Relaxed structures: In3Ga2AlAs6

In In3Ga2AlAs6, every As atom was replaced by P or Sb. Each began in the structure of In3Ga2AlAs6, and the atoms and the lattice relaxed within its symmetry.

In3Ga2AlAs6 (C222), relaxed in r2SCAN+D3(BJ)-ATM (our DFT code):
{"group": "C222", "cell": {"a": 5.851, "b": 17.551, "c": 5.895}, "sites": [["Al", "2b", 0, 0.5, 0], ["As", "4k", 0.25, 0.25, 0.7701], ["As", "8l", 0.2499, 0.4167, 0.2293], ["Ga", "4g", 0, 0.1668, 0], ["In", "2d", 0, 0, 0.5], ["In", "4h", 0, 0.3334, 0.5]]}

In3Ga2AlAs6 (C222), relaxed in WC (SIESTA):
{"group": "C222", "cell": {"a": 5.895, "b": 17.681, "c": 5.927}, "sites": [["Al", "2b", 0, 0.5, 0], ["As", "4k", 0.25, 0.25, 0.7693], ["As", "8l", 0.2497, 0.4168, 0.2298], ["Ga", "4g", 0, 0.1668, 0], ["In", "2d", 0, 0, 0.5], ["In", "4h", 0, 0.3335, 0.5]]}

In3Ga2AlP6 (C222), relaxed in r2SCAN (our DFT code):
{"group": "C222", "cell": {"a": 5.666, "b": 16.997, "c": 5.712}, "sites": [["Al", "2b", 0, 0.5, 0], ["Ga", "4g", 0, 0.1669, 0], ["In", "2d", 0, 0, 0.5], ["In", "4h", 0, 0.3333, 0.5], ["P", "4k", 0.25, 0.25, 0.7714], ["P", "8l", 0.25, 0.0834, 0.2282]]}

In3Ga2AlP6 (C222), relaxed in r2SCAN+D3(BJ)-ATM (our DFT code):
{"group": "C222", "cell": {"a": 5.646, "b": 16.936, "c": 5.692}, "sites": [["Al", "2b", 0, 0.5, 0], ["Ga", "4g", 0, 0.1669, 0], ["In", "2d", 0, 0, 0.5], ["In", "4h", 0, 0.3333, 0.5], ["P", "4k", 0.25, 0.25, 0.7715], ["P", "8l", 0.2499, 0.0834, 0.2281]]}

In3Ga2AlP6 (C222), relaxed in WC (SIESTA):
{"group": "C222", "cell": {"a": 5.682, "b": 17.044, "c": 5.715}, "sites": [["Al", "2b", 0, 0.5, 0], ["Ga", "4g", 0, 0.1668, 0], ["In", "2d", 0, 0, 0.5], ["In", "4h", 0, 0.3334, 0.5], ["P", "4k", 0.25, 0.25, 0.7706], ["P", "8l", 0.2498, 0.4168, 0.2285]]}

In3Ga2AlSb6 (C222), relaxed in r2SCAN (our DFT code):
{"group": "C222", "cell": {"a": 6.34, "b": 19.014, "c": 6.375}, "sites": [["Al", "2b", 0, 0.5, 0], ["Ga", "4g", 0, 0.1669, 0], ["In", "2d", 0, 0, 0.5], ["In", "4h", 0, 0.3332, 0.5], ["Sb", "4k", 0.25, 0.25, 0.7675], ["Sb", "8l", 0.2492, 0.0836, 0.2332]]}

In3Ga2AlSb6 (C222), relaxed in r2SCAN+D3(BJ)-ATM (our DFT code):
{"group": "C222", "cell": {"a": 6.313, "b": 18.932, "c": 6.349}, "sites": [["Al", "2b", 0, 0.5, 0], ["Ga", "4g", 0, 0.1669, 0], ["In", "2d", 0, 0, 0.5], ["In", "4h", 0, 0.3331, 0.5], ["Sb", "4k", 0.25, 0.25, 0.7677], ["Sb", "8l", 0.2492, 0.0836, 0.233]]}

In3Ga2AlSb6 (C222), relaxed in WC (SIESTA):
{"group": "C222", "cell": {"a": 6.342, "b": 19.017, "c": 6.371}, "sites": [["Al", "2b", 0, 0.5, 0], ["Ga", "4g", 0, 0.1669, 0], ["In", "2d", 0, 0, 0.5], ["In", "4h", 0, 0.3333, 0.5], ["Sb", "4k", 0.25, 0.25, 0.767], ["Sb", "8l", 0.2494, 0.0835, 0.2333]]}

In3Ga2AlP6 (C222), held on the lattice of In3Ga2AlAs6, relaxed in r2SCAN (our DFT code):
{"group": "C222", "cell": {"a": 5.874, "b": 17.619, "c": 5.917}, "sites": [["Al", "2b", 0, 0.5, 0], ["Ga", "4g", 0, 0.1667, 0], ["In", "2d", 0, 0, 0.5], ["In", "4h", 0, 0.3334, 0.5], ["P", "4k", 0.25, 0.25, 0.7698], ["P", "8l", 0.2495, 0.4168, 0.2295]]}

In3Ga2AlP6 (C222), held on the lattice of In3Ga2AlAs6, relaxed in r2SCAN+D3(BJ)-ATM (our DFT code):
{"group": "C222", "cell": {"a": 5.851, "b": 17.551, "c": 5.895}, "sites": [["Al", "2b", 0, 0.5, 0], ["Ga", "4g", 0, 0.1668, 0], ["In", "2d", 0, 0, 0.5], ["In", "4h", 0, 0.3334, 0.5], ["P", "4k", 0.25, 0.25, 0.77], ["P", "8l", 0.2496, 0.4168, 0.2294]]}

In3Ga2AlP6 (C222), held on the lattice of In3Ga2AlAs6, relaxed in WC (SIESTA):
{"group": "C222", "cell": {"a": 5.895, "b": 17.681, "c": 5.927}, "sites": [["Al", "2b", 0, 0.5, 0], ["Ga", "4g", 0, 0.1667, 0], ["In", "2d", 0, 0, 0.5], ["In", "4h", 0, 0.3335, 0.5], ["P", "4k", 0.25, 0.25, 0.769], ["P", "8l", 0.2493, 0.4169, 0.2298]]}
